SnGe4S5 (R3m)

This crystal was derived from SnGe4Te5 (R3m; itself made from GeTe by substitution) by replacing Te by S.

How was it computed?
PBEsol: plane-wave DFT (VASP), gave the structure
PET-OMat-S: machine-learned potential, relaxed for itself

Computing times, on virtual CPUs of a shared server
Method | k-points | One run
PBEsol (VASP) | 8×8×8 | 2.4 min on 4 CPUs
PET-OMat-S | n/a | under 1 s on 1 CPU
One run is the wall time to compute the 10-atom cell from scratch, at fixed geometry with those k-points, plus any analysis of its bands, orbitals and charges, which differs between methods.

The formation energy's elemental references include the S8 molecule.

Where are the atoms?
The crystal is trigonal (R3m). Its primitive cell in extended XYZ format, in Å:
10
Lattice="3.8073 0 0 -1.9037 -3.2972 0 0 2.1982 -16.0415" pbc="T T T"
Ge 1.904 -1.099 -15.877
Ge 1.904 1.099 -12.782
Ge 0 0 -9.678
Ge 1.904 -1.099 -6.576
Sn 0 -2.198 -3.191
S 1.904 -1.099 -11.441
S 1.904 1.099 -8.338
S 0 0 -5.237
S 1.904 -1.099 -1.581
S 0 0 -14.537

Sn has 6 S at 2.72 to 3.00 Å; Ge has 6 S at 2.57 to 2.82 Å.

What is known of its stability?
At 0 K, PET-OMat-S finds no imaginary vibration in a supercell of 40 atoms.

What does the calculation predict?
Property | PBEsol | PET-OMat-S
Formation energy (eV/atom) | −0.304 | −0.257
Volume per atom (Å³) | 20.14 | 21.95
Bulk modulus (GPa) | n/a | 36

rSCAN in the program VASP has no result, as it relaxes the crystal to another structure.